Relaxed structures: CdClI

The Cl and I atoms of CdClI were arranged in different patterns on the sites that they share. All patterns used one cell of 12 atoms with 8 of these sites, and the atoms and the lattice relaxed.

CdClI (P-1), relaxed in r2SCAN+D3(BJ) (VASP):
{"group": "P-1", "cell": {"a": 4.113, "b": 6.87, "c": 7.246, "alpha": 69.76, "beta": 73.51, "gamma": 90.0}, "sites": [["Cd", "2i", 0.2478, 0.7452, 0.0044], ["Cl", "2i", 0.1468, 0.3379, 0.2065], ["I", "2i", 0.3902, 0.1814, 0.7196]]}

CdClI (P-1), relaxed in rev-vdW-DF2 (VASP):
{"group": "P-1", "cell": {"a": 4.128, "b": 6.888, "c": 7.241, "alpha": 110.97, "beta": 106.55, "gamma": 90.01}, "sites": [["Cd", "2i", 0.2529, 0.2548, 0.0062], ["Cl", "2i", 0.3549, 0.6662, 0.2098], ["I", "2i", 0.1081, 0.8149, 0.7158]]}

CdClI (P-1), relaxed in HSE06+D3 (VASP):
{"group": "P-1", "cell": {"a": 4.128, "b": 6.937, "c": 7.413, "alpha": 110.57, "beta": 106.15, "gamma": 90.01}, "sites": [["Cd", "2i", 0.2473, 0.744, 0.9947], ["Cl", "2i", 0.1499, 0.339, 0.7997], ["I", "2i", 0.3855, 0.179, 0.2712]]}

CdClI (P-1), relaxed in PBEsol+D3 (SIESTA):
{"group": "P-1", "cell": {"a": 4.042, "b": 6.71, "c": 6.938, "alpha": 111.52, "beta": 106.92, "gamma": 90.0}, "sites": [["Cd", "2i", 0.2541, 0.2559, 0.0083], ["Cl", "2i", 0.3584, 0.6736, 0.2171], ["I", "2i", 0.1026, 0.8089, 0.7049]]}

CdClI (P2/m), relaxed in r2SCAN+D3(BJ) (VASP):
{"group": "P2/m", "cell": {"a": 6.558, "b": 4.104, "c": 6.878, "beta": 98.37}, "sites": [["Cd", "1b", 0, 0.5, 0], ["Cd", "1c", 0, 0, 0.5], ["Cl", "2m", 0.2087, 0, 0.1951], ["I", "2n", 0.2787, 0.5, 0.7057]]}

CdClI (P2/m), relaxed in rev-vdW-DF2 (VASP):
{"group": "P2/m", "cell": {"a": 6.505, "b": 4.119, "c": 6.9, "beta": 97.71}, "sites": [["Cd", "1b", 0, 0.5, 0], ["Cd", "1c", 0, 0, 0.5], ["Cl", "2m", 0.2135, 0, 0.1927], ["I", "2n", 0.2811, 0.5, 0.7031]]}

CdClI (P2/m), relaxed in HSE06+D3 (VASP):
{"group": "P2/m", "cell": {"a": 6.712, "b": 4.119, "c": 6.943, "beta": 98.54}, "sites": [["Cd", "1b", 0, 0.5, 0], ["Cd", "1c", 0, 0, 0.5], ["Cl", "2m", 0.2023, 0, 0.1964], ["I", "2n", 0.2698, 0.5, 0.707]]}

CdClI (P2/m), relaxed in PBEsol+D3 (SIESTA):
{"group": "P2/m", "cell": {"a": 6.246, "b": 4.033, "c": 6.704, "beta": 99.03}, "sites": [["Cd", "1b", 0, 0.5, 0], ["Cd", "1c", 0, 0, 0.5], ["Cl", "2m", 0.2202, 0, 0.195], ["I", "2n", 0.2916, 0.5, 0.7067]]}

CdClI (P-1), Cm order with 58% unlike pairs, relaxed in r2SCAN+D3(BJ) (VASP):
{"group": "P-1", "cell": {"a": 4.089, "b": 6.9, "c": 7.543, "alpha": 111.23, "beta": 105.71, "gamma": 90.0}, "sites": [["Cd", "1a", 0, 0, 0], ["Cd", "1e", 0.5, 0.5, 0], ["Cl", "2i", 0.1011, 0.7481, 0.2026], ["I", "2i", 0.3661, 0.7264, 0.7319]]}

CdClI (P-1), Cm order with 58% unlike pairs, relaxed in rev-vdW-DF2 (VASP):
{"group": "P-1", "cell": {"a": 4.103, "b": 6.925, "c": 7.506, "alpha": 111.71, "beta": 105.85, "gamma": 90.01}, "sites": [["Cd", "1b", 0, 0, 0.5], ["Cd", "1h", 0.5, 0.5, 0.5], ["Cl", "2i", 0.1038, 0.7516, 0.7079], ["I", "2i", 0.3647, 0.7235, 0.2292]]}

CdClI (P-1), Cm order with 58% unlike pairs, relaxed in PBEsol+D3 (SIESTA):
{"group": "P-1", "cell": {"a": 4.006, "b": 6.75, "c": 7.244, "alpha": 67.17, "beta": 73.98, "gamma": 89.99}, "sites": [["Cd", "1a", 0, 0, 0], ["Cd", "1e", 0.5, 0.5, 0], ["Cl", "2i", 0.3922, 0.7434, 0.2159], ["I", "2i", 0.1399, 0.7816, 0.7198]]}

CdClI (Cm), Cm order with 50% unlike pairs, relaxed in r2SCAN+D3(BJ) (VASP):
{"group": "Cm", "cell": {"a": 7.063, "b": 4.079, "c": 6.305, "beta": 90.0}, "sites": [["Cd", "2a", 0, 0.5, 0.9779], ["Cl", "2a", 0.1667, 0, 0.763], ["I", "2a", 0.3334, 0.5, 0.2591]]}

CdClI (started in Cm), Cm order with 50% unlike pairs, relaxed in rev-vdW-DF2 (VASP):
12
Lattice="-2.0084 -2.8835 -6.606 4.0951 -7.0524 -0.7005 -4.087 -7.049 -0.7453" pbc="T T T"
I -0.99 -10.69 -5.748
I -3.038 -7.164 -5.398
I 1.053 -7.165 -5.376
I -0.994 -3.639 -5.025
Cl -1.006 -13.359 -2.893
Cl -3.054 -9.833 -2.543
Cl 1.037 -9.835 -2.52
Cl -1.01 -6.308 -2.17
Cd -1.017 -8.8 -1.042
Cd -3.065 -5.273 -0.692
Cd 1.026 -5.275 -0.67
Cd -1.021 -1.749 -0.32

CdClI (started in Cm), Cm order with 50% unlike pairs, relaxed in HSE06+D3 (VASP):
12
Lattice="-2.0133 -2.8751 -6.8128 4.096 -7.0598 -0.7074 -4.0913 -7.0579 -0.7574" pbc="T T T"
I -0.997 -10.689 -5.986
I -3.045 -7.159 -5.632
I 1.049 -7.16 -5.607
I -0.999 -3.631 -5.253
Cl -1.01 -13.376 -2.887
Cl -3.058 -9.846 -2.533
Cl 1.036 -9.847 -2.508
Cl -1.012 -6.317 -2.154
Cd -1.02 -8.809 -1.059
Cd -3.068 -5.279 -0.706
Cd 1.026 -5.28 -0.681
Cd -1.022 -1.751 -0.327

CdClI (started in Cm), Cm order with 50% unlike pairs, relaxed in PBEsol+D3 (SIESTA):
12
Lattice="-1.969 -2.8435 -6.2731 4.0069 -6.9047 -0.6845 -4.0004 -6.9019 -0.7312" pbc="T T T"
I -0.974 -10.488 -5.423
I -2.977 -7.036 -5.081
I 1.026 -7.037 -5.057
I -0.977 -3.585 -4.715
Cl -0.986 -13.079 -2.835
Cl -2.99 -9.627 -2.493
Cl 1.014 -9.628 -2.47
Cl -0.99 -6.176 -2.127
Cd -0.996 -8.615 -1.029
Cd -2.999 -5.163 -0.687
Cd 1.004 -5.164 -0.664
Cd -0.999 -1.712 -0.321
